Relaxed structures: Pd6GeSi2

In Pd6GeSi2, one Pd atom in 18 (11-fold site) was replaced by Li or Au. All runs used one cell of 27 atoms, in which the atoms and the lattice relaxed.

Li substituting for Pd (11-fold site) in Pd6GeSi2 (P31m), 1 in 18, relaxed in PBEsol (VASP):
27
Lattice="3.2666 5.6579 -3.4209 3.3371 -5.6908 -3.4083 -6.5969 0.0446 -3.4083" pbc="T T T"
Ge -0.033 -0.057 -8.475
Pd -0.961 -1.664 -6.769
Pd 1.838 -0.016 -6.834
Pd -0.932 1.584 -6.834
Si 3.392 1.893 -6.621
Si -0.057 3.883 -6.621
Ge -0.039 -0.067 -5.16
Pd 1.271 2.201 -5.205
Pd 1.208 -2.366 -5.095
Pd -2.653 -0.137 -5.095
Pd 4.037 -0.08 -5.139
Pd -2.088 3.456 -5.139
Li -1.964 -3.402 -5.01
Si 3.243 -1.87 -3.543
Pd 1.805 0.031 -3.491
Pd -0.876 1.579 -3.491
Si -3.241 1.873 -3.543
Si 3.298 1.893 -3.501
Si -0.01 3.802 -3.501
Pd 2.367 4.099 -3.509
Pd -0.906 -1.569 -3.379
Pd 2.519 -4.115 -3.322
Pd -4.823 0.124 -3.322
Pd 1.455 -2.131 -1.693
Ge 0.038 0.066 -1.719
Pd -2.573 0.194 -1.693
Pd 1.293 2.24 -1.749

Au substituting for Pd (11-fold site) in Pd6GeSi2 (P31m), 1 in 18, relaxed in PBEsol (VASP):
27
Lattice="3.2806 5.6821 -3.4285 3.3178 -5.7015 -3.4252 -6.5966 0.0226 -3.4252" pbc="T T T"
Ge -0.041 -0.071 -8.538
Pd 1.838 -0.019 -6.851
Pd -0.935 1.582 -6.851
Pd -0.934 -1.618 -6.818
Si 3.351 1.89 -6.728
Si -0.038 3.847 -6.728
Ge -0.015 -0.027 -5.153
Pd 1.278 2.214 -5.158
Au -1.99 -3.447 -5.08
Pd 1.281 -2.28 -5.129
Pd 4.023 -0.054 -5.147
Pd -2.615 -0.031 -5.129
Pd -2.058 3.457 -5.147
Si 3.264 -1.882 -3.508
Pd 1.819 0.015 -3.463
Pd -0.896 1.583 -3.463
Si -3.262 1.886 -3.508
Si 3.293 1.898 -3.47
Si -0.003 3.801 -3.47
Pd 2.378 4.118 -3.489
Pd 2.445 -4.126 -3.392
Pd -0.908 -1.572 -3.399
Pd -4.796 0.054 -3.392
Pd 1.295 2.244 -1.755
Pd 1.36 -2.186 -1.714
Ge 0.021 0.037 -1.729
Pd -2.573 0.084 -1.714
